Relaxed structures: Ba3Cr2S6

In Ba3Cr2S6, one Ba atom in 12 was replaced by Sr, Cs or La. All runs used one cell of 44 atoms, in which the atoms and the lattice relaxed.

Ba3Cr2S6 (R-3c), spin-polarized, not the ground state, relaxed in r2SCAN:
{"group": "R-3c", "cell": {"a": 11.894, "c": 12.893}, "sites": [["Ba", "18e", 0, 0.3843, 0.25], ["Cr", "6a", 0, 0, 0.25], ["Cr", "6b", 0, 0, 0], ["S", "36f", 0.0312, 0.1705, 0.3788]]}

Ba3Cr2S6 (R-3c), spin-polarized, not the ground state, relaxed in PBEsol:
{"group": "R-3c", "cell": {"a": 11.672, "c": 12.67}, "sites": [["Ba", "18e", 0, 0.3844, 0.25], ["Cr", "6a", 0, 0, 0.25], ["Cr", "6b", 0, 0, 0], ["S", "36f", 0.0297, 0.1699, 0.3784]]}

Sr substituting for Ba in Ba3Cr2S6 (R-3c), 1 in 12, spin-polarized, not the ground state, relaxed in r2SCAN:
{"group": "C2", "cell": {"a": 18.523, "b": 11.877, "c": 10.937, "beta": 119.7}, "sites": [["Ba", "2a", 0, 0.4902, 0], ["Ba", "4c", 0.0576, 0.1829, 0.8638], ["Ba", "4c", 0.0584, 0.6831, 0.3661], ["Ba", "4c", 0.1914, 0.0661, 0.3855], ["Ba", "4c", 0.1923, 0.5684, 0.8843], ["Ba", "4c", 0.2498, 0.2594, 0.7505], ["Cr", "2a", 0, 0.876, 0], ["Cr", "2b", 0, 0.3742, 0.5], ["Cr", "4c", 0.1238, 0.876, 0.8721], ["Cr", "4c", 0.1247, 0.3738, 0.375], ["Cr", "4c", 0.2491, 0.8748, 0.7477], ["S", "4c", 0.021, 0.4292, 0.7355], ["S", "4c", 0.0214, 0.9305, 0.2399], ["S", "4c", 0.079, 0.2181, 0.4678], ["S", "4c", 0.0795, 0.7208, 0.966], ["S", "4c", 0.1137, 0.7762, 0.6707], ["S", "4c", 0.1161, 0.2735, 0.1749], ["S", "4c", 0.1334, 0.9765, 0.0739], ["S", "4c", 0.1345, 0.4751, 0.576], ["S", "4c", 0.1661, 0.0295, 0.7746], ["S", "4c", 0.1702, 0.529, 0.2829], ["S", "4c", 0.2297, 0.8193, 0.5138], ["S", "4c", 0.23, 0.3224, 0.0165], ["Sr", "2b", 0, 0.9902, 0.5]]}

Sr substituting for Ba in Ba3Cr2S6 (R-3c), 1 in 12, spin-polarized, not the ground state, relaxed in PBEsol:
{"group": "C2", "cell": {"a": 18.199, "b": 11.655, "c": 10.749, "beta": 119.77}, "sites": [["Ba", "2a", 0, 0.4901, 0], ["Ba", "4c", 0.0576, 0.1828, 0.8637], ["Ba", "4c", 0.0583, 0.6829, 0.3659], ["Ba", "4c", 0.1915, 0.0662, 0.3856], ["Ba", "4c", 0.1925, 0.5685, 0.8847], ["Ba", "4c", 0.2499, 0.2596, 0.7505], ["Cr", "2a", 0, 0.8762, 0], ["Cr", "2b", 0, 0.3744, 0.5], ["Cr", "4c", 0.1239, 0.8759, 0.8726], ["Cr", "4c", 0.1246, 0.3737, 0.375], ["Cr", "4c", 0.2492, 0.8748, 0.7479], ["S", "4c", 0.0209, 0.4303, 0.7346], ["S", "4c", 0.0212, 0.9315, 0.2386], ["S", "4c", 0.0781, 0.2178, 0.4669], ["S", "4c", 0.0787, 0.7206, 0.965], ["S", "4c", 0.1135, 0.7775, 0.6698], ["S", "4c", 0.1159, 0.2745, 0.1739], ["S", "4c", 0.1339, 0.9755, 0.0751], ["S", "4c", 0.1347, 0.4742, 0.5769], ["S", "4c", 0.1673, 0.0298, 0.7765], ["S", "4c", 0.171, 0.5291, 0.2843], ["S", "4c", 0.2298, 0.8183, 0.5147], ["S", "4c", 0.23, 0.3212, 0.017], ["Sr", "2b", 0, 0.9896, 0.5]]}

Cs substituting for Ba in Ba3Cr2S6 (R-3c), 1 in 12, spin-polarized, not the ground state, relaxed in r2SCAN:
{"group": "C2", "cell": {"a": 18.428, "b": 11.925, "c": 11.051, "beta": 119.1}, "sites": [["Ba", "2a", 0, 0.4876, 0], ["Ba", "4c", 0.0567, 0.6861, 0.3675], ["Ba", "4c", 0.0577, 0.1816, 0.8627], ["Ba", "4c", 0.1916, 0.0694, 0.3871], ["Ba", "4c", 0.1931, 0.5642, 0.885], ["Ba", "4c", 0.2493, 0.2595, 0.7482], ["Cr", "2a", 0, 0.867, 0], ["Cr", "2b", 0, 0.3787, 0.5], ["Cr", "4c", 0.1255, 0.3785, 0.3751], ["Cr", "4c", 0.1272, 0.8726, 0.8797], ["Cr", "4c", 0.2487, 0.3747, 0.2454], ["Cs", "2b", 0, 0.9885, 0.5], ["S", "4c", 0.0179, 0.9271, 0.2192], ["S", "4c", 0.0206, 0.4308, 0.7336], ["S", "4c", 0.0791, 0.7189, 0.968], ["S", "4c", 0.0816, 0.2279, 0.468], ["S", "4c", 0.1156, 0.2739, 0.1756], ["S", "4c", 0.1217, 0.7688, 0.6865], ["S", "4c", 0.1336, 0.9722, 0.0778], ["S", "4c", 0.1341, 0.4803, 0.5726], ["S", "4c", 0.169, 0.5326, 0.2808], ["S", "4c", 0.1757, 0.0278, 0.7951], ["S", "4c", 0.2272, 0.3178, 0.0103], ["S", "4c", 0.2281, 0.8244, 0.5179]]}

Cs substituting for Ba in Ba3Cr2S6 (R-3c), 1 in 12, spin-polarized, not the ground state, relaxed in PBEsol:
{"group": "C2", "cell": {"a": 18.099, "b": 11.698, "c": 10.855, "beta": 119.13}, "sites": [["Ba", "2a", 0, 0.489, 0], ["Ba", "4c", 0.0563, 0.6862, 0.3665], ["Ba", "4c", 0.0573, 0.1809, 0.8623], ["Ba", "4c", 0.1912, 0.0684, 0.3867], ["Ba", "4c", 0.193, 0.5646, 0.8847], ["Ba", "4c", 0.2499, 0.2601, 0.7491], ["Cr", "2a", 0, 0.8692, 0], ["Cr", "2b", 0, 0.3785, 0.5], ["Cr", "4c", 0.1254, 0.3782, 0.3751], ["Cr", "4c", 0.1269, 0.8729, 0.8789], ["Cr", "4c", 0.2483, 0.3747, 0.2454], ["Cs", "2b", 0, 0.9891, 0.5], ["S", "4c", 0.0184, 0.9275, 0.222], ["S", "4c", 0.0204, 0.4317, 0.7326], ["S", "4c", 0.0791, 0.7185, 0.9667], ["S", "4c", 0.0804, 0.2274, 0.4664], ["S", "4c", 0.1152, 0.2753, 0.1742], ["S", "4c", 0.1218, 0.7706, 0.6847], ["S", "4c", 0.1342, 0.9727, 0.0783], ["S", "4c", 0.1342, 0.4787, 0.5737], ["S", "4c", 0.1705, 0.5322, 0.2829], ["S", "4c", 0.1768, 0.0276, 0.7951], ["S", "4c", 0.2272, 0.317, 0.0123], ["S", "4c", 0.229, 0.8219, 0.5197]]}

La substituting for Ba in Ba3Cr2S6 (R-3c), 1 in 12, spin-polarized, not the ground state, relaxed in r2SCAN:
{"group": "C2", "cell": {"a": 18.59, "b": 11.849, "c": 11.057, "beta": 120.46}, "sites": [["Ba", "2a", 0, 0.4917, 0], ["Ba", "4c", 0.0579, 0.1825, 0.8668], ["Ba", "4c", 0.0593, 0.6839, 0.369], ["Ba", "4c", 0.1908, 0.0646, 0.3817], ["Ba", "4c", 0.1928, 0.5673, 0.8808], ["Ba", "4c", 0.2476, 0.7592, 0.2453], ["Cr", "2a", 0, 0.8576, 0], ["Cr", "2b", 0, 0.3737, 0.5], ["Cr", "4c", 0.122, 0.8772, 0.8653], ["Cr", "4c", 0.1241, 0.3737, 0.3754], ["Cr", "4c", 0.2495, 0.8756, 0.7452], ["La", "2b", 0, 0.9985, 0.5], ["S", "4c", 0.0216, 0.4281, 0.7347], ["S", "4c", 0.0224, 0.9391, 0.2708], ["S", "4c", 0.0782, 0.7163, 0.9534], ["S", "4c", 0.0788, 0.2165, 0.4688], ["S", "4c", 0.1131, 0.7804, 0.6652], ["S", "4c", 0.1155, 0.2746, 0.1756], ["S", "4c", 0.1321, 0.974, 0.0696], ["S", "4c", 0.1346, 0.4739, 0.5761], ["S", "4c", 0.1663, 0.0317, 0.7719], ["S", "4c", 0.1699, 0.5295, 0.2858], ["S", "4c", 0.2309, 0.8181, 0.5128], ["S", "4c", 0.231, 0.323, 0.021]]}

La substituting for Ba in Ba3Cr2S6 (R-3c), 1 in 12, spin-polarized, not the ground state, relaxed in PBEsol:
{"group": "C2", "cell": {"a": 18.256, "b": 11.625, "c": 10.842, "beta": 120.46}, "sites": [["Ba", "2a", 0, 0.4917, 0], ["Ba", "4c", 0.0577, 0.1829, 0.8662], ["Ba", "4c", 0.0593, 0.6829, 0.3682], ["Ba", "4c", 0.191, 0.0648, 0.3818], ["Ba", "4c", 0.1931, 0.568, 0.8818], ["Ba", "4c", 0.2482, 0.7593, 0.2464], ["Cr", "2a", 0, 0.86, 0], ["Cr", "2b", 0, 0.3735, 0.5], ["Cr", "4c", 0.1219, 0.8771, 0.8664], ["Cr", "4c", 0.1241, 0.3734, 0.3753], ["Cr", "4c", 0.2491, 0.8759, 0.745], ["La", "2b", 0, 0.9958, 0.5], ["S", "4c", 0.0215, 0.4297, 0.7341], ["S", "4c", 0.0228, 0.9381, 0.266], ["S", "4c", 0.0776, 0.2156, 0.467], ["S", "4c", 0.0781, 0.717, 0.9554], ["S", "4c", 0.1121, 0.7817, 0.6638], ["S", "4c", 0.1156, 0.2758, 0.1743], ["S", "4c", 0.1321, 0.974, 0.0708], ["S", "4c", 0.1348, 0.4727, 0.5774], ["S", "4c", 0.1665, 0.0319, 0.7733], ["S", "4c", 0.171, 0.5295, 0.2871], ["S", "4c", 0.2308, 0.817, 0.5138], ["S", "4c", 0.2312, 0.3222, 0.0212]]}
